Relaxed structures: WMn2Sn

Biaxial strain was applied to WMn2Sn in the (001) plane. Positive strain is tensile. The atoms and the rest of the lattice relaxed, so that the only stress is the imposed one.

WMn2Sn (Fm-3m), relaxed in r2SCAN (GPAW):
{"group": "Fm-3m", "cell": {"a": 6.065}, "sites": [["Mn", "8c", 0.25, 0.25, 0.25], ["Sn", "4b", 0, 0, 0.5], ["W", "4a", 0, 0, 0]]}

WMn2Sn (Fm-3m), +1.2% biaxial strain in the (001) plane, relaxed in PBE (VASP):
{"group": "I4/mmm", "cell": {"a": 4.36, "c": 6.034}, "sites": [["Mn", "4d", 0, 0.5, 0.25], ["Sn", "2b", 0, 0, 0.5], ["W", "2a", 0, 0, 0]]}

WMn2Sn (Fm-3m), +2.4% biaxial strain in the (001) plane, relaxed in PBE (VASP):
{"group": "I4/mmm", "cell": {"a": 4.412, "c": 5.98}, "sites": [["Mn", "4d", 0, 0.5, 0.25], ["Sn", "2b", 0, 0, 0.5], ["W", "2a", 0, 0, 0]]}

WMn2Sn (Fm-3m), +3.6% biaxial strain in the (001) plane, relaxed in PBE (VASP):
{"group": "I4/mmm", "cell": {"a": 4.463, "c": 5.93}, "sites": [["Mn", "4d", 0, 0.5, 0.25], ["Sn", "2b", 0, 0, 0.5], ["W", "2a", 0, 0, 0]]}

WMn2Sn (Fm-3m), +3.6% biaxial strain in the (001) plane, relaxed in r2SCAN (GPAW):
{"group": "I4/mmm", "cell": {"a": 4.443, "c": 5.912}, "sites": [["Mn", "4d", 0, 0.5, 0.25], ["Sn", "2b", 0, 0, 0.5], ["W", "2a", 0, 0, 0]]}

WMn2Sn (Fm-3m), +3.6% biaxial strain in the (001) plane, other dimensions held, relaxed in PBE (VASP):
{"group": "I4/mmm", "cell": {"a": 4.463, "c": 6.093}, "sites": [["Mn", "4d", 0, 0.5, 0.25], ["Sn", "2b", 0, 0, 0.5], ["W", "2a", 0, 0, 0]]}
